Relaxed structures: Mg14AgSb

A uniaxial stress strained Mg14AgSb along [0001]. Positive strain is tensile. Indices refer to the conventional cell of the ordered crystal (P-6m2). The atoms and the rest of the lattice relaxed, so that the only stress is the imposed one.

Mg14AgSb (P-6m2), -2% uniaxial strain along [0001], relaxed in r2SCAN (VASP):
{"group": "P-6m2", "cell": {"a": 6.297, "c": 10.018}, "sites": [["Ag", "1a", 0, 0, 0], ["Mg", "2i", "2/3", "1/3", 0.2517], ["Mg", "3j", 0.5014, 0.0029, 0], ["Mg", "3k", 0.0008, 0.5004, 0.5], ["Mg", "6n", 0.1661, 0.3322, 0.2427], ["Sb", "1b", 0, 0, 0.5]]}

Mg14AgSb (P-6m2), -2% uniaxial strain along [0001], relaxed in PBEsol (VASP):
{"group": "P-6m2", "cell": {"a": 6.298, "c": 10.009}, "sites": [["Ag", "1a", 0, 0, 0], ["Mg", "2i", "2/3", "1/3", 0.2524], ["Mg", "3j", 0.502, 0.004, 0], ["Mg", "3k", 0.001, 0.5005, 0.5], ["Mg", "6n", 0.1656, 0.3312, 0.2423], ["Sb", "1b", 0, 0, 0.5]]}

Mg14AgSb (P-6m2), -1% uniaxial strain along [0001], relaxed in r2SCAN (VASP):
{"group": "P-6m2", "cell": {"a": 6.283, "c": 10.121}, "sites": [["Ag", "1a", 0, 0, 0], ["Mg", "2i", "2/3", "1/3", 0.2517], ["Mg", "3j", 0.5013, 0.0025, 0], ["Mg", "3k", 0.0006, 0.5003, 0.5], ["Mg", "6n", 0.1663, 0.3325, 0.2428], ["Sb", "1b", 0, 0, 0.5]]}

Mg14AgSb (P-6m2), -1% uniaxial strain along [0001], relaxed in PBEsol (VASP):
{"group": "P-6m2", "cell": {"a": 6.284, "c": 10.111}, "sites": [["Ag", "1a", 0, 0, 0], ["Mg", "2i", "2/3", "1/3", 0.2524], ["Mg", "3j", 0.5018, 0.0036, 0], ["Mg", "3k", 0.0008, 0.5004, 0.5], ["Mg", "6n", 0.1658, 0.3317, 0.2424], ["Sb", "1b", 0, 0, 0.5]]}

Mg14AgSb (P-6m2), +1% uniaxial strain along [0001], relaxed in r2SCAN (VASP):
{"group": "P-6m2", "cell": {"a": 6.261, "c": 10.325}, "sites": [["Ag", "1a", 0, 0, 0], ["Mg", "2i", "2/3", "1/3", 0.2517], ["Mg", "3j", 0.5011, 0.0022, 0], ["Mg", "3k", 0.0001, 0.5001, 0.5], ["Mg", "6n", 0.1665, 0.3331, 0.2429], ["Sb", "1b", 0, 0, 0.5]]}

Mg14AgSb (P-6m2), +1% uniaxial strain along [0001], relaxed in PBEsol (VASP):
{"group": "P-6m2", "cell": {"a": 6.259, "c": 10.316}, "sites": [["Ag", "1a", 0, 0, 0], ["Mg", "2i", "2/3", "1/3", 0.2525], ["Mg", "3j", 0.5015, 0.0031, 0], ["Mg", "3k", 0.0004, 0.5002, 0.5], ["Mg", "6n", 0.1661, 0.3323, 0.2426], ["Sb", "1b", 0, 0, 0.5]]}

Mg14AgSb (P-6m2), +2% uniaxial strain along [0001], relaxed in r2SCAN (VASP):
{"group": "P-6m2", "cell": {"a": 6.251, "c": 10.427}, "sites": [["Ag", "1a", 0, 0, 0], ["Mg", "2i", "2/3", "1/3", 0.2517], ["Mg", "3j", 0.5011, 0.0022, 0], ["Mg", "3k", 0.5001, 0.0001, 0.5], ["Mg", "6n", 0.1666, 0.3333, 0.2428], ["Sb", "1b", 0, 0, 0.5]]}

Mg14AgSb (P-6m2), +2% uniaxial strain along [0001], relaxed in PBEsol (VASP):
{"group": "P-6m2", "cell": {"a": 6.246, "c": 10.418}, "sites": [["Ag", "1a", 0, 0, 0], ["Mg", "2i", "2/3", "1/3", 0.2526], ["Mg", "3j", 0.5015, 0.0031, 0], ["Mg", "3k", 0.0002, 0.5001, 0.5], ["Mg", "6n", 0.1662, 0.3325, 0.2426], ["Sb", "1b", 0, 0, 0.5]]}

Mg14AgSb (P-6m2), +2% uniaxial strain along [0001], other dimensions held, relaxed in r2SCAN (VASP):
{"group": "P-6m2", "cell": {"a": 6.271, "c": 10.427}, "sites": [["Ag", "1a", 0, 0, 0], ["Mg", "2i", "2/3", "1/3", 0.2517], ["Mg", "3j", 0.5011, 0.0022, 0], ["Mg", "3k", 0.5001, 0.0001, 0.5], ["Mg", "6n", 0.1666, 0.3332, 0.2428], ["Sb", "1b", 0, 0, 0.5]]}

Mg14AgSb (P-6m2), +2% uniaxial strain along [0001], other dimensions held, relaxed in PBEsol (VASP):
{"group": "P-6m2", "cell": {"a": 6.271, "c": 10.418}, "sites": [["Ag", "1a", 0, 0, 0], ["Mg", "2i", "2/3", "1/3", 0.2526], ["Mg", "3j", 0.5015, 0.0031, 0], ["Mg", "3k", 0.0002, 0.5001, 0.5], ["Mg", "6n", 0.1662, 0.3323, 0.2426], ["Sb", "1b", 0, 0, 0.5]]}
